GeSnO (P3m1)

This crystal was modelled from HfZrO (P3m1) by replacing Zr by Sn, then replacing Hf by Ge.

How was it computed?
Structure relaxed by rVV10 in our DFT code. Also run on that structure: the hybrid HSE06 (our DFT code). Relaxed separately: r2SCAN+rVV10 (our DFT code) and LDA (GPAW).

Computing times, on virtual CPUs of a shared Intel Xeon server
Method | k-points | One run
rVV10 (our DFT code) | 13×13×6 | 41 s on 1 CPU
LDA (GPAW) | 13×13×6 | not given
r2SCAN+rVV10 (our DFT code) | 13×13×6 | 42 s on 1 CPU
HSE06 (our DFT code) | 11×11×5 | 2.4 min on 2 CPUs
RPA@r2SCAN (VASP) | n/a | not given
One run is the wall time to compute the 3-atom cell from scratch, at fixed geometry with those k-points, plus any analysis of its bands, orbitals and charges, which differs between methods. The RPA's time for a cell covers about twenty starts of its program, on the primitive cell and several k-meshes, which count as one run.

A machine-learned potential finds that this structure, once disturbed, distorts and gains at least 94 meV per atom. rVV10: This metal's phonons change too much with the k-mesh or smearing to give. The Fermi velocity is from interpolated bands, which at times puts it 10 to 20% too low. HSE06 tends to make a metal's bands too wide and its moments too large, so a GGA is often nearer to measurement. The density of states is a broadened average over interpolated bands, and can be 20% or more from the value at the Fermi level itself. The geometry comes from the rVV10 functional, which tends to make lattice constants too large, by up to about 3%.

Where are the atoms?
The crystal is trigonal (P3m1). Its primitive cell in POSCAR format:
GeSnO
1.0
3.2196 0 0
-1.6098 2.7882 0
0 0 6.6864
O Sn Ge
1 1 1
Direct
0.6667 0.3333 0.8351
0.3333 0.6667 0.4157
0 0 0.9746

What does the calculation predict?
Property | rVV10 | HSE06 | r2SCAN+rVV10 | LDA
Formation energy (eV/atom) | −0.529 | n/a | −0.397 | n/a
Volume per atom (Å³) | 20.01 | n/a | 17.75 | 16.91
Density of states at E_F (states/eV per atom) | 0.59 | 0.47 | 0.49 | 0.52
Mean Fermi velocity (10⁵ m/s) | 5.8 | 7.3 | 6.8 | 6.6

It has no band gap in rVV10. It has none in HSE06 either.

What is known of its stability?
At 0 K, rVV10 finds a vibration that is very soft or unstable. The RPA's numerical error is about 5 meV per atom in a crystal with a clear gap and 15 in one without, or at times three times that, so it doesn't resolve smaller differences. In RPA@r2SCAN (VASP), at the rVV10 geometry and so with some strain energy, this crystal's formation energy from the elements is −0.317 eV/atom.